Trigonal Mg2CdZn2S5 from first principles

The starting structure is that of ZnS (R3m), with 2/5 of the Zn replaced by Mg and 1/5 of the Zn replaced by Cd in one ordered arrangement.

How was it computed?
PBEsol: plane-wave DFT, gave the structure
HSEsol: hybrid DFT, at the PBEsol geometry
r2SCAN+SOC: meta-GGA DFT, at the PBEsol geometry

Computing times, on virtual CPUs of a shared Intel Xeon (Granite Rapids) server
Method | k-points | One run
PBEsol | 7×7×7 | 2.1 min on 1 CPU
r2SCAN+SOC | 7×7×7 | 7.8 min on 2 CPUs
HSEsol | 4×4×4 | 3.8 min on 2 CPUs
One run is the wall time to compute the 10-atom cell from scratch, at fixed geometry with those k-points, plus any analysis of its bands, orbitals and charges, which differs between methods.

The formation energy's elemental references include the S8 molecule.

Where are the atoms?
The crystal is trigonal (R3m). Its primitive cell in POSCAR format:
Mg2CdZn2S5
1.0
1.9642 3.4021 0
-1.9642 3.4021 0
0 -2.2681 16.1498
Mg S Zn Cd
2 5 2 1
Direct
0.8673 0.8673 0.602
0.466 0.466 0.3981
0.3137 0.3137 0.941
0.9179 0.9179 0.7537
0.5164 0.5164 0.5492
0.7819 0.7819 0.3457
0.0527 0.0527 0.1582
0.2659 0.2659 0.7976
0.734 0.734 0.2019
0.0009 0.0009 0.0026

Mg has 4 S at 2.42 to 2.45 Å; Zn has 4 S at 2.32 to 2.38 Å; Cd has 4 S at 2.48 to 2.51 Å.

What is known of its stability?
At 0 K, PBEsol finds no imaginary vibration at the zone centre.

What does the calculation predict?
Property | Method and value
Band gap (eV) | PBEsol gives 1.71, HSEsol gives 2.81, r2SCAN+SOC gives 2.34
Formation energy (eV/atom) | PBEsol gives −1.008
Volume per atom (Å³) | PBEsol gives 21.58
Bulk modulus (GPa) | PBEsol gives 65
Harmonic-mean electron mass (m_e) | PBEsol gives 0.194, r2SCAN+SOC gives 0.232
Harmonic-mean hole mass (m_e) | PBEsol gives 0.56, r2SCAN+SOC gives 0.76

In PBEsol the gap is direct; the valence edge is mainly S p; the conduction edge is mainly Zn s and S s.